Relaxed structures: CaRuO4

In CaRuO4, every Ca atom was replaced by Mg or Ba. Each began in the structure of CaRuO4, and the atoms and the lattice relaxed within its symmetry.

CaRuO4 (I41/amd), spin-polarized, relaxed in HSE06 (VASP):
{"group": "I4_1/amd", "origin": 2, "cell": {"a": 7.397, "c": 6.534}, "sites": [["Ca", "4b", 0, 0.25, 0.375], ["O", "16h", 0, 0.0664, 0.7046], ["Ru", "4a", 0, 0.25, 0.875]]}

CaRuO4 (I41/amd), spin-polarized, relaxed in OFR2 (VASP):
{"group": "I4_1/amd", "origin": 2, "cell": {"a": 7.342, "c": 6.478}, "sites": [["Ca", "4b", 0, 0.25, 0.375], ["O", "16h", 0, 0.0639, 0.7], ["Ru", "4a", 0, 0.25, 0.875]]}

MgRuO4 (I41/amd), spin-polarized, unstable to distortion according to a learned potential, relaxed in PBEsol (VASP):
{"group": "I4_1/amd", "origin": 2, "cell": {"a": 6.75, "c": 6.389}, "sites": [["Mg", "4b", 0, 0.25, 0.375], ["O", "16h", 0, 0.0498, 0.6963], ["Ru", "4a", 0, 0.25, 0.875]]}

MgRuO4 (I41/amd), spin-polarized, unstable to distortion according to a learned potential, relaxed in r2SCAN (VASP):
{"group": "I4_1/amd", "origin": 2, "cell": {"a": 6.742, "c": 6.423}, "sites": [["Mg", "4b", 0, 0.25, 0.375], ["O", "16h", 0, 0.0492, 0.6975], ["Ru", "4a", 0, 0.25, 0.875]]}

BaRuO4 (I41/amd), spin-polarized, relaxed in PBEsol (VASP):
{"group": "I4_1/amd", "origin": 2, "cell": {"a": 7.948, "c": 7.003}, "sites": [["Ba", "4b", 0, 0.25, 0.375], ["O", "16h", 0, 0.0754, 0.7173], ["Ru", "4a", 0, 0.25, 0.875]]}

BaRuO4 (I41/amd), spin-polarized, relaxed in r2SCAN (VASP):
{"group": "I4_1/amd", "origin": 2, "cell": {"a": 7.993, "c": 7.084}, "sites": [["Ba", "4b", 0, 0.25, 0.375], ["O", "16h", 0, 0.0758, 0.7198], ["Ru", "4a", 0, 0.25, 0.875]]}

BaRuO4 (I41/amd), spin-polarized, relaxed in OFR2 (VASP):
{"group": "I4_1/amd", "origin": 2, "cell": {"a": 7.944, "c": 7.011}, "sites": [["Ba", "4b", 0, 0.25, 0.375], ["O", "16h", 0, 0.0747, 0.7173], ["Ru", "4a", 0, 0.25, 0.875]]}

BaRuO4 (I41/amd), held on the lattice of CaRuO4, spin-polarized, relaxed in HSE06 (VASP):
{"group": "I4_1/amd", "origin": 2, "cell": {"a": 7.397, "c": 6.535}, "sites": [["Ba", "4b", 0, 0.25, 0.375], ["O", "16h", 0, 0.0643, 0.7158], ["Ru", "4a", 0, 0.25, 0.875]]}

BaRuO4 (I41/amd), held on the lattice of CaRuO4, spin-polarized, relaxed in PBEsol (VASP):
{"group": "I4_1/amd", "origin": 2, "cell": {"a": 7.349, "c": 6.479}, "sites": [["Ba", "4b", 0, 0.25, 0.375], ["O", "16h", 0, 0.0622, 0.7129], ["Ru", "4a", 0, 0.25, 0.875]]}

BaRuO4 (I41/amd), held on the lattice of CaRuO4, spin-polarized, relaxed in r2SCAN (VASP):
{"group": "I4_1/amd", "origin": 2, "cell": {"a": 7.377, "c": 6.527}, "sites": [["Ba", "4b", 0, 0.25, 0.375], ["O", "16h", 0, 0.0625, 0.7149], ["Ru", "4a", 0, 0.25, 0.875]]}
